Relaxed structures: Ca4N2Se

In Ca4N2Se, every Ca atom was replaced by Mg, Sr or Ba. Each began in the structure of Ca4N2Se, and the atoms and the lattice relaxed within its symmetry.

Ca4N2Se (Cmcm), relaxed in r2SCAN:
{"group": "Cmcm", "cell": {"a": 3.727, "b": 12.218, "c": 12.124}, "sites": [["Ca", "4a", 0, 0, 0], ["Ca", "4c", 0, 0.4364, 0.75], ["Ca", "8f", 0, 0.2626, 0.1007], ["N", "8f", 0, 0.3629, 0.5684], ["Se", "4c", 0, 0.1111, 0.75]]}

Sr4N2Se (Cmcm), relaxed in PBEsol:
{"group": "Cmcm", "cell": {"a": 3.945, "b": 12.918, "c": 12.845}, "sites": [["N", "8f", 0, 0.3617, 0.5671], ["Se", "4c", 0, 0.1085, 0.75], ["Sr", "4a", 0, 0, 0], ["Sr", "4c", 0, 0.4359, 0.75], ["Sr", "8f", 0, 0.2653, 0.1032]]}

Ba4N2Se (Cmcm), unstable to distortion according to a learned potential, relaxed in PBEsol:
{"group": "Cmcm", "cell": {"a": 4.219, "b": 13.539, "c": 13.501}, "sites": [["Ba", "4a", 0, 0, 0], ["Ba", "4c", 0, 0.4236, 0.75], ["Ba", "8f", 0, 0.2706, 0.1052], ["N", "8f", 0, 0.3573, 0.5628], ["Se", "4c", 0, 0.0959, 0.75]]}

Sr4N2Se (Cmcm), held on the lattice of Ca4N2Se, relaxed in r2SCAN:
{"group": "Cmcm", "cell": {"a": 3.727, "b": 12.217, "c": 12.128}, "sites": [["N", "8f", 0, 0.3632, 0.5646], ["Se", "4c", 0, 0.1062, 0.75], ["Sr", "4a", 0, 0, 0], ["Sr", "4c", 0, 0.4308, 0.75], ["Sr", "8f", 0, 0.2663, 0.1071]]}

Sr4N2Se (Cmcm), held on the lattice of Ca4N2Se, relaxed in PBEsol:
{"group": "Cmcm", "cell": {"a": 3.692, "b": 12.091, "c": 12.06}, "sites": [["N", "8f", 0, 0.3631, 0.5641], ["Se", "4c", 0, 0.1058, 0.75], ["Sr", "4a", 0, 0, 0], ["Sr", "4c", 0, 0.4298, 0.75], ["Sr", "8f", 0, 0.2668, 0.1075]]}
